Computed properties of ThPb2 (P4/nmm)

This crystal was derived from ThBi2 (P4/nmm) by replacing Bi by As, then replacing As by Pb.

The geometry is from r2SCAN (our DFT code, 500 eV cutoff) under symmetry constraints. Values from PBEsol (our DFT code), r2SCAN+SOC (our DFT code) and the machine-learned potential PET-OMat-S follow a separate relaxation.

Computing times, on virtual CPUs of a shared Intel Xeon (Granite Rapids) server
Method | k-points | One run
r2SCAN (our DFT code) | 8×8×4 | 2.6 min on 1 CPU
r2SCAN (VASP) | 8×8×4 | not given
PBEsol (our DFT code) | 8×8×4 | 74 s on 1 CPU
r2SCAN+SOC (our DFT code) | 8×8×4 | 1.9 min on 8 CPUs
PET-OMat-S | n/a | under 1 s on 1 CPU
One run is the wall time to compute the 6-atom cell from scratch, at fixed geometry with those k-points, plus any analysis of its bands, orbitals and charges, which differs between methods.

The density of states is a broadened average over interpolated bands, and can be 20% or more from the value at the Fermi level itself.

{"space_group": "P4/nmm (No. 129, origin choice 1)", "abc_angstrom": [4.614, 4.614, 8.806], "angles": [90, 90, 90], "sites": [["Pb", "2a", 0, 0, 0], ["Pb", "2c", 0, 0.5, 0.3288], ["Th", "2c", 0.5, 0, 0.3038]]}

At 0 K, PBEsol finds no imaginary vibration at the zone centre.

Formation energy (eV/atom): r2SCAN gives −0.304, PBEsol gives −0.195, r2SCAN+SOC gives −0.364, PET-OMat-S gives −0.155
Volume per atom (Å³): r2SCAN gives 31.24, PBEsol gives 30.07, r2SCAN+SOC gives 31.02, PET-OMat-S gives 31.50
Bulk modulus (GPa): r2SCAN gives 65, PBEsol gives 68, PET-OMat-S gives 58
Density of states at E_F (states/eV per atom): r2SCAN gives 0.61, PBEsol gives 0.63, r2SCAN+SOC gives 0.55
Shear modulus (GPa): r2SCAN gives 16, PET-OMat-S gives 17
Highest phonon at Γ (cm⁻¹): PBEsol gives 117, PET-OMat-S gives 110

It has no band gap in r2SCAN, and the states at the Fermi level are mainly Pb p, Th d and Th f.